Relaxed structures: Sc3InAlN5

One point defect at a time was put into Sc3InAlN5: Sc vacancy (site 1 of 3); Sc vacancy (site 3 of 3). The perfect cell has 30 atoms. Its lattice was held, and the atoms relaxed.

Sc3InAlN5 (Imm2), relaxed in PBE (VASP):
{"group": "Imm2", "cell": {"a": 3.154, "b": 4.525, "c": 15.821}, "sites": [["Al", "2b", 0, 0.5, 0.1986], ["In", "2b", 0, 0.5, 0.3985], ["N", "2a", 0, 0, 0.0057], ["N", "2a", 0, 0, 0.2009], ["N", "2a", 0, 0, 0.4007], ["N", "2a", 0, 0, 0.6061], ["N", "2a", 0, 0, 0.785], ["Sc", "2b", 0, 0.5, 0.0038], ["Sc", "2b", 0, 0.5, 0.6039], ["Sc", "2b", 0, 0.5, 0.7969]]}

A neutral Sc vacancy (site 1 of 3) in Sc3InAlN5 (Imm2), 30-atom cell, relaxed in PBE (VASP):
29
Lattice="3.1542 4.5252 0 -6.3085 4.5252 0 -1.5771 -2.2626 7.9105" pbc="T T T"
In 1.577 2.263 1.521
In -1.528 2.219 1.564
N -1.577 4.525 1.589
In -1.626 6.831 1.564
N -4.625 4.528 1.699
N 1.471 4.523 1.699
Sc 0 0 3.153
Sc -3.157 4.539 3.22
Sc 0.003 4.512 3.22
N -0.069 2.25 3.351
N -3.086 6.8 3.351
N -3.154 2.263 3.461
N -1.576 -0.177 4.753
Al -4.694 2.144 4.778
Al -1.614 2.381 4.778
N -1.577 4.525 4.761
N -4.733 4.702 4.753
Al 1.577 2.263 4.876
N -6.182 2.257 6.082
N -0.126 2.268 6.082
N -3.154 2.263 6.214
Sc -3.091 -0.052 6.317
Sc 0 0 6.3
Sc -3.217 4.578 6.317
N -1.565 0.163 7.801
N -4.744 4.362 7.801
N -1.577 4.525 7.818
Sc -4.8 2.243 7.859
Sc -1.509 2.282 7.859

A neutral Sc vacancy (site 3 of 3) in Sc3InAlN5 (Imm2), 30-atom cell, spin-polarized, relaxed in PBE (VASP):
29
Lattice="3.1542 4.5252 0 -6.3085 4.5252 0 -1.5771 -2.2626 7.9105" pbc="T T T"
Sc -0.009 4.532 0.021
N -1.698 4.524 1.468
N 1.658 4.521 1.477
N -4.75 4.546 1.579
In -1.614 2.258 1.725
In 1.484 2.32 1.675
In -1.539 6.743 1.678
Sc -0.108 -0.036 3.215
Sc -3.143 4.572 3.185
N -0.087 2.137 3.439
N -3.098 6.784 3.397
N -3.162 2.424 3.465
Al -4.661 2.063 4.747
Al -1.575 2.527 4.744
N -4.757 4.705 4.744
N -1.493 -0.286 4.831
Al 1.473 2.268 4.756
N -1.65 4.563 4.813
Sc -3.121 0.009 6.19
N -3.164 2.264 6.199
N -0.058 2.283 6.234
Sc 0 0.013 6.285
N -6.274 2.256 6.259
Sc -3.195 4.534 6.3
N -1.6 0.015 7.835
N -4.751 4.536 7.824
N -1.591 4.516 7.84
Sc -4.752 2.252 7.852
Sc 1.571 2.285 7.864
